Relaxed structures: BaFeCoP2

In BaFeCoP2, every Ba atom was replaced by Ca, Sr, La or Eu. Each began in the structure of BaFeCoP2, and the atoms and the lattice relaxed within its symmetry.

BaFeCoP2 (I-4m2), relaxed in optB88-vdW+U (VASP):
{"group": "I-4m2", "cell": {"a": 3.771, "c": 12.528}, "sites": [["Ba", "2a", 0, 0, 0], ["Co", "2d", 0, 0.5, 0.75], ["Fe", "2c", 0, 0.5, 0.25], ["P", "4e", 0, 0, 0.3425]]}

BaFeCoP2 (I-4m2), relaxed in rMS-RPBEl (VASP):
{"group": "I-4m2", "cell": {"a": 3.748, "c": 12.584}, "sites": [["Ba", "2a", 0, 0, 0], ["Co", "2d", 0, 0.5, 0.75], ["Fe", "2c", 0, 0.5, 0.25], ["P", "4e", 0, 0, 0.341]]}

BaFeCoP2 (I-4m2), relaxed in HSE12s (our DFT code):
{"group": "I-4m2", "cell": {"a": 3.748, "c": 12.219}, "sites": [["Ba", "2a", 0, 0, 0], ["Co", "2d", 0, 0.5, 0.75], ["Fe", "2c", 0, 0.5, 0.25], ["P", "4e", 0, 0, 0.3362]]}

CaFeCoP2 (I-4m2), relaxed in PBEsol (our DFT code):
{"group": "I-4m2", "cell": {"a": 3.748, "c": 9.679}, "sites": [["Ca", "2a", 0, 0, 0], ["Co", "2d", 0, 0.5, 0.75], ["Fe", "2c", 0, 0.5, 0.25], ["P", "4e", 0, 0, 0.368]]}

CaFeCoP2 (I-4m2), relaxed in optB88-vdW+U (VASP) (doubtful: it relaxed to a cell whose proportions differ from the given one's by over 8%):
{"group": "I-4m2", "cell": {"a": 3.744, "c": 10.65}, "sites": [["Ca", "2a", 0, 0, 0], ["Co", "2d", 0, 0.5, 0.75], ["Fe", "2c", 0, 0.5, 0.25], ["P", "4e", 0, 0, 0.3595]]}

CaFeCoP2 (I-4m2), relaxed in r2SCAN (our DFT code) (doubtful: it relaxed to a cell whose proportions differ from the given one's by over 8%):
{"group": "I-4m2", "cell": {"a": 3.708, "c": 10.785}, "sites": [["Ca", "2a", 0, 0, 0], ["Co", "2d", 0, 0.5, 0.75], ["Fe", "2c", 0, 0.5, 0.25], ["P", "4e", 0, 0, 0.356]]}

CaFeCoP2 (I-4m2), relaxed in rMS-RPBEl (VASP) (doubtful: it relaxed to a cell whose proportions differ from the given one's by over 8%):
{"group": "I-4m2", "cell": {"a": 3.723, "c": 10.931}, "sites": [["Ca", "2a", 0, 0, 0], ["Co", "2d", 0, 0.5, 0.75], ["Fe", "2c", 0, 0.5, 0.25], ["P", "4e", 0, 0, 0.3555]]}

CaFeCoP2 (I-4m2), relaxed in HSE12s (our DFT code):
{"group": "I-4m2", "cell": {"a": 3.772, "c": 9.438}, "sites": [["Ca", "2a", 0, 0, 0], ["Co", "2d", 0, 0.5, 0.75], ["Fe", "2c", 0, 0.5, 0.25], ["P", "4e", 0, 0, 0.3672]]}

CaFeCoP2 (I-4m2), relaxed in HSE06 (our DFT code):
{"group": "I-4m2", "cell": {"a": 3.761, "c": 9.592}, "sites": [["Ca", "2a", 0, 0, 0], ["Co", "2d", 0, 0.5, 0.75], ["Fe", "2c", 0, 0.5, 0.25], ["P", "4e", 0, 0, 0.3669]]}

SrFeCoP2 (I-4m2), relaxed in PBEsol (our DFT code):
{"group": "I-4m2", "cell": {"a": 3.707, "c": 11.532}, "sites": [["Co", "2d", 0, 0.5, 0.75], ["Fe", "2c", 0, 0.5, 0.25], ["P", "4e", 0, 0, 0.3494], ["Sr", "2a", 0, 0, 0]]}

SrFeCoP2 (I-4m2), relaxed in optB88-vdW+U (VASP):
{"group": "I-4m2", "cell": {"a": 3.755, "c": 11.721}, "sites": [["Co", "2d", 0, 0.5, 0.75], ["Fe", "2c", 0, 0.5, 0.25], ["P", "4e", 0, 0, 0.3495], ["Sr", "2a", 0, 0, 0]]}

SrFeCoP2 (I-4m2), relaxed in rMS-RPBEl (VASP):
{"group": "I-4m2", "cell": {"a": 3.738, "c": 11.84}, "sites": [["Co", "2d", 0, 0.5, 0.75], ["Fe", "2c", 0, 0.5, 0.25], ["P", "4e", 0, 0, 0.3471], ["Sr", "2a", 0, 0, 0]]}

SrFeCoP2 (I-4m2), relaxed in HSE12s (our DFT code):
{"group": "I-4m2", "cell": {"a": 3.735, "c": 11.37}, "sites": [["Co", "2d", 0, 0.5, 0.75], ["Fe", "2c", 0, 0.5, 0.25], ["P", "4e", 0, 0, 0.3437], ["Sr", "2a", 0, 0, 0]]}

LaFeCoP2 (I-4m2), relaxed in optB88-vdW+U (VASP):
{"group": "I-4m2", "cell": {"a": 3.754, "c": 11.373}, "sites": [["Co", "2d", 0, 0.5, 0.75], ["Fe", "2c", 0, 0.5, 0.25], ["La", "2a", 0, 0, 0], ["P", "4e", 0, 0, 0.3529]]}

LaFeCoP2 (I-4m2), relaxed in r2SCAN (our DFT code):
{"group": "I-4m2", "cell": {"a": 3.724, "c": 11.403}, "sites": [["Co", "2d", 0, 0.5, 0.75], ["Fe", "2c", 0, 0.5, 0.25], ["La", "2a", 0, 0, 0], ["P", "4e", 0, 0, 0.3504]]}

LaFeCoP2 (I-4m2), relaxed in rMS-RPBEl (VASP):
{"group": "I-4m2", "cell": {"a": 3.735, "c": 11.236}, "sites": [["Co", "2d", 0, 0.5, 0.75], ["Fe", "2c", 0, 0.5, 0.25], ["La", "2a", 0, 0, 0], ["P", "4e", 0, 0, 0.3527]]}

LaFeCoP2 (I-4m2), relaxed in HSE12s (our DFT code):
{"group": "I-4m2", "cell": {"a": 3.74, "c": 10.915}, "sites": [["Co", "2d", 0, 0.5, 0.75], ["Fe", "2c", 0, 0.5, 0.25], ["La", "2a", 0, 0, 0], ["P", "4e", 0, 0, 0.3499]]}

LaFeCoP2 (I-4m2), relaxed in HSE06 (our DFT code):
{"group": "I-4m2", "cell": {"a": 3.728, "c": 11.054}, "sites": [["Co", "2d", 0, 0.5, 0.75], ["Fe", "2c", 0, 0.5, 0.25], ["La", "2a", 0, 0, 0], ["P", "4e", 0, 0, 0.3507]]}

EuFeCoP2 (I-4m2), spin-polarized, relaxed in optB88-vdW+U (VASP):
{"group": "I-4m2", "cell": {"a": 3.741, "c": 11.537}, "sites": [["Co", "2d", 0, 0.5, 0.75], ["Eu", "2a", 0, 0, 0], ["Fe", "2c", 0, 0.5, 0.25], ["P", "4e", 0, 0, 0.3515]]}

EuFeCoP2 (I-4m2), spin-polarized, relaxed in r2SCAN (our DFT code):
{"group": "I-4m2", "cell": {"a": 3.703, "c": 11.259}, "sites": [["Co", "2d", 0, 0.5, 0.75], ["Eu", "2a", 0, 0, 0], ["Fe", "2c", 0, 0.5, 0.25], ["P", "4e", 0, 0, 0.3522]]}

EuFeCoP2 (I-4m2), spin-polarized, relaxed in rMS-RPBEl (VASP):
{"group": "I-4m2", "cell": {"a": 3.714, "c": 11.009}, "sites": [["Co", "2d", 0, 0.5, 0.75], ["Eu", "2a", 0, 0, 0], ["Fe", "2c", 0, 0.5, 0.25], ["P", "4e", 0, 0, 0.3554]]}

CaFeCoP2 (I-4m2), held on the lattice of BaFeCoP2, relaxed in PBEsol (our DFT code):
{"group": "I-4m2", "cell": {"a": 3.714, "c": 12.384}, "sites": [["Ca", "2a", 0, 0, 0], ["Co", "2d", 0, 0.5, 0.75], ["Fe", "2c", 0, 0.5, 0.25], ["P", "4e", 0, 0, 0.3461]]}

CaFeCoP2 (I-4m2), held on the lattice of BaFeCoP2, relaxed in optB88-vdW+U (VASP):
{"group": "I-4m2", "cell": {"a": 3.77, "c": 12.536}, "sites": [["Ca", "2a", 0, 0, 0], ["Co", "2d", 0, 0.5, 0.75], ["Fe", "2c", 0, 0.5, 0.25], ["P", "4e", 0, 0, 0.3469]]}

CaFeCoP2 (I-4m2), held on the lattice of BaFeCoP2, relaxed in r2SCAN (our DFT code):
{"group": "I-4m2", "cell": {"a": 3.74, "c": 12.594}, "sites": [["Ca", "2a", 0, 0, 0], ["Co", "2d", 0, 0.5, 0.75], ["Fe", "2c", 0, 0.5, 0.25], ["P", "4e", 0, 0, 0.344]]}

CaFeCoP2 (I-4m2), held on the lattice of BaFeCoP2, relaxed in rMS-RPBEl (VASP):
{"group": "I-4m2", "cell": {"a": 3.749, "c": 12.574}, "sites": [["Ca", "2a", 0, 0, 0], ["Co", "2d", 0, 0.5, 0.75], ["Fe", "2c", 0, 0.5, 0.25], ["P", "4e", 0, 0, 0.3447]]}

CaFeCoP2 (I-4m2), held on the lattice of BaFeCoP2, relaxed in HSE12s (our DFT code):
{"group": "I-4m2", "cell": {"a": 3.748, "c": 12.22}, "sites": [["Ca", "2a", 0, 0, 0], ["Co", "2d", 0, 0.5, 0.75], ["Fe", "2c", 0, 0.5, 0.25], ["P", "4e", 0, 0, 0.3399]]}

CaFeCoP2 (I-4m2), held on the lattice of BaFeCoP2, relaxed in HSE06 (our DFT code):
{"group": "I-4m2", "cell": {"a": 3.735, "c": 12.372}, "sites": [["Ca", "2a", 0, 0, 0], ["Co", "2d", 0, 0.5, 0.75], ["Fe", "2c", 0, 0.5, 0.25], ["P", "4e", 0, 0, 0.3419]]}
